Relaxed structures: Ge2BiSbTe5

One point defect at a time was put into Ge2BiSbTe5: Ge vacancy (site 2 of 2); F interstitial. The perfect cell has 36 atoms. Its lattice was held, and the atoms relaxed.

Ge2BiSbTe5 (R3m), relaxed in r2SCAN+rVV10:
{"group": "R3m", "cell": {"a": 4.233, "c": 54.072}, "sites": [["Bi", "3a", 0, 0, 0.3079], ["Ge", "3a", 0, 0, 0.0929], ["Ge", "3a", 0, 0, 0.4927], ["Sb", "3a", 0, 0, 0.898], ["Te", "3a", 0, 0, 0.0076], ["Te", "3a", 0, 0, 0.199], ["Te", "3a", 0, 0, 0.4006], ["Te", "3a", 0, 0, 0.6011], ["Te", "3a", 0, 0, 0.8001]]}

Ge2BiSbTe5 (R3m), relaxed in rVV10:
{"group": "R3m", "cell": {"a": 4.33, "c": 54.689}, "sites": [["Bi", "3a", 0, 0, 0.309], ["Ge", "3a", 0, 0, 0.0911], ["Ge", "3a", 0, 0, 0.4925], ["Sb", "3a", 0, 0, 0.8989], ["Te", "3a", 0, 0, 0.0086], ["Te", "3a", 0, 0, 0.1999], ["Te", "3a", 0, 0, 0.3985], ["Te", "3a", 0, 0, 0.602], ["Te", "3a", 0, 0, 0.7996]]}

A neutral Ge vacancy (site 2 of 2) in Ge2BiSbTe5 (R3m), 36-atom cell, relaxed in r2SCAN+rVV10:
{"group": "R3m", "cell": {"a": 8.466, "c": 54.072}, "sites": [["Bi", "3a", 0, 0, 0.6926], ["Bi", "9b", 0.0005, 0.5002, 0.6922], ["Ge", "3a", 0, 0, 0.9009], ["Ge", "9b", 0.0025, 0.5012, 0.9074], ["Ge", "9b", 0.0094, 0.5047, 0.5083], ["Sb", "3a", 0, 0, 0.103], ["Sb", "9b", 0.0013, 0.5007, 0.1022], ["Te", "3a", 0, 0, 0.1996], ["Te", "3a", 0, 0, 0.3986], ["Te", "3a", 0, 0, 0.5996], ["Te", "3a", 0, 0, 0.8011], ["Te", "3a", 0, 0, 0.9923], ["Te", "9b", 0.0028, 0.5014, 0.5986], ["Te", "9b", 0.167, 0.3341, 0.3257], ["Te", "9b", 0.1671, 0.3342, 0.7322], ["Te", "9b", 0.1682, 0.3364, 0.1346], ["Te", "9b", 0.1697, 0.3393, 0.5338]]}

A neutral Ge vacancy (site 2 of 2) in Ge2BiSbTe5 (R3m), 36-atom cell, relaxed in rVV10:
{"group": "R3m", "cell": {"a": 8.66, "c": 54.689}, "sites": [["Bi", "3a", 0, 0, 0.1918], ["Bi", "9b", 0.0009, 0.5004, 0.1911], ["Ge", "3a", 0, 0, 0.4022], ["Ge", "9b", 0.002, 0.501, 0.409], ["Ge", "9b", 0.0091, 0.5046, 0.0088], ["Sb", "3a", 0, 0, 0.6026], ["Sb", "9b", 0.0016, 0.5008, 0.6015], ["Te", "3a", 0, 0, 0.1015], ["Te", "3a", 0, 0, 0.3003], ["Te", "3a", 0, 0, 0.491], ["Te", "3a", 0, 0, 0.7003], ["Te", "3a", 0, 0, 0.8977], ["Te", "9b", 0.0035, 0.5018, 0.1004], ["Te", "9b", 0.1671, 0.3341, 0.8247], ["Te", "9b", 0.1672, 0.3344, 0.2313], ["Te", "9b", 0.168, 0.336, 0.0342], ["Te", "9b", 0.1684, 0.3369, 0.6341]]}

A neutral F interstitial in Ge2BiSbTe5 (R3m), 36-atom cell, relaxed in r2SCAN+rVV10:
37
Lattice="-4.2331 7.332 0 -4.2331 -7.332 0 0 4.888 18.0239" pbc="T T T"
Bi -2.312 1.31 0.892
Bi -4.255 4.674 0.892
F -6.051 -3.493 1.443
Bi -6.477 1.149 1.412
Bi -4.154 -2.398 1.859
Te -4.258 2.43 3.45
Te -1.942 -1.121 3.576
Te -4.231 -4.948 3.706
Te -6.401 -1.19 3.706
Sb -4.203 0.014 5.348
Sb -6.322 3.685 5.348
Sb -2.075 3.69 5.615
Sb -4.154 7.378 5.785
Te -4.185 -2.416 7.224
Te -6.247 1.281 7.287
Te -2.115 1.24 7.356
Te -4.217 4.88 7.356
Ge -6.31 -1.196 9.317
Ge -8.424 2.466 9.317
Ge -4.162 2.485 9.408
Ge -6.267 6.158 9.382
Te -4.179 0.023 10.78
Te -6.302 3.701 10.78
Te -2.056 3.701 10.772
Te -4.166 7.371 10.775
Ge -4.107 -2.371 12.914
Ge -6.256 1.276 12.878
Ge -2.09 1.258 12.92
Ge -4.189 4.893 12.92
Te -4.178 2.476 14.333
Te -2.025 6.126 14.253
Te -6.27 6.156 14.344
Te -4.173 9.847 14.253
Te -2.912 8.095 16.756
Te -0.081 4.841 17.447
Te -2.509 1.156 17.686
Te -4.487 4.581 17.686

A neutral F interstitial in Ge2BiSbTe5 (R3m), 36-atom cell, relaxed in rVV10:
37
Lattice="-4.3299 7.4996 0 -4.3299 -7.4996 0 0 4.9997 18.2297" pbc="T T T"
Bi -2.343 1.337 0.924
Bi -4.343 4.802 0.924
Bi -6.613 1.181 1.373
F -6.222 -3.592 1.48
Bi -4.25 -2.454 1.796
Te -2.013 -1.162 3.547
Te -4.36 2.483 3.47
Te -4.332 -5.075 3.685
Te -6.561 -1.214 3.685
Sb -4.306 0.005 5.375
Sb -6.478 3.768 5.375
Sb -2.135 3.767 5.603
Sb -4.246 7.548 5.784
Te -4.3 -2.483 7.262
Te -6.398 1.306 7.321
Te -2.179 1.264 7.375
Te -4.325 4.981 7.375
Ge -2.125 6.271 9.442
Ge -4.291 10.023 9.442
Ge -4.256 2.543 9.52
Ge -6.422 6.292 9.487
Te -4.28 0.019 10.919
Te -6.453 3.783 10.919
Te -2.107 3.783 10.923
Te -4.273 7.533 10.916
Ge -4.185 -2.416 13.147
Ge -6.393 1.309 13.09
Ge -2.14 1.283 13.157
Ge -4.289 5.005 13.157
Te -2.072 6.268 14.49
Te -4.268 10.07 14.49
Te -4.274 2.532 14.602
Te -6.407 6.3 14.62
Te -2.909 8.32 16.973
Te -0.079 4.954 17.637
Te -2.526 1.196 17.835
Te -4.557 4.714 17.835
